Computed properties of Ni2Cu3In5 (Cm)

Ni2Cu3In5 was built from Ni2Cu3Al5 (Cm; itself made from AlCu by substitution) by replacing Al by In.

Method
Our DFT code relaxed the cell in r2SCAN, with our DFT code's soft PAW datasets, plane waves to 500 eV, Gaussian smearing of 0.1 eV. That geometry also served for the hybrid HSE06 (our DFT code) and the hybrid HISS (our DFT code). A copy was also relaxed with the machine-learned potential MACE-MPA-0.

Computing times, on virtual CPUs of a shared AMD EPYC server
Method | k-points | One run
r2SCAN (our DFT code) | 9×9×9 | 5.2 min on 2 CPUs
r2SCAN (GPAW) | 9×9×9 | not given
r2SCAN (our DFT code, second run) | 9×9×9 | 2.2 min on 2 CPUs
HISS (our DFT code) | 9×9×9 | 2.1 min on 16 CPUs
HSE06 (our DFT code) | 9×9×9 | 2.2 min on 16 CPUs
MACE-MPA-0 | n/a | under 1 s on 1 CPU
One run is the wall time to compute the 10-atom cell from scratch, at fixed geometry with those k-points, plus any analysis of its bands, orbitals and charges, which differs between methods.

The properties listed below are for a state with no moment on Ni. HSE06 tends to make a metal's bands too wide and its moments too large, so a GGA is often nearer to measurement. HISS tends to make a metal's bands too wide and its moments too large, so a GGA is often nearer to measurement. HISS is a doubly range-separated hybrid on PBE, with exact exchange only at middle range. The density of states is a broadened average over interpolated bands, and can be 20% or more from the value at the Fermi level itself.

Properties
Formation energy (eV/atom): r2SCAN gives −0.101, MACE-MPA-0 gives −0.060
Volume per atom (Å³): r2SCAN gives 16.63, MACE-MPA-0 gives 17.26
Bulk modulus (GPa): MACE-MPA-0 gives 87
Density of states within 0.4 eV of E_F (states/eV per atom): r2SCAN gives 0.32, HSE06 gives 0.25, HISS gives 0.24

It has no band gap in r2SCAN. It has none in HISS or HSE06 either.

Stability
At 0 K, MACE-MPA-0 finds no imaginary vibration in a supercell of 80 atoms.

Structure
Monoclinic, Cm (No. 8), with a = 12.785 Å, b = 4.337 Å, c = 7.267 Å, β = 124.4°
In 2a (0.4993, 0, 0.495), 2a (0.1427, 0, 0.436), 2a (0.8505, 0, 0.553), 2a (0.3812, 0, 0.997), 2a (0.6240, 0, 0.012)
Ni 2a (0.9989, 0, 0.995), 2a (0.8845, 0, 0.221)
Cu 2a (0.2550, 0, 0.223), 2a (0.7458, 0, 0.780), 2a (0.1181, 0, 0.788)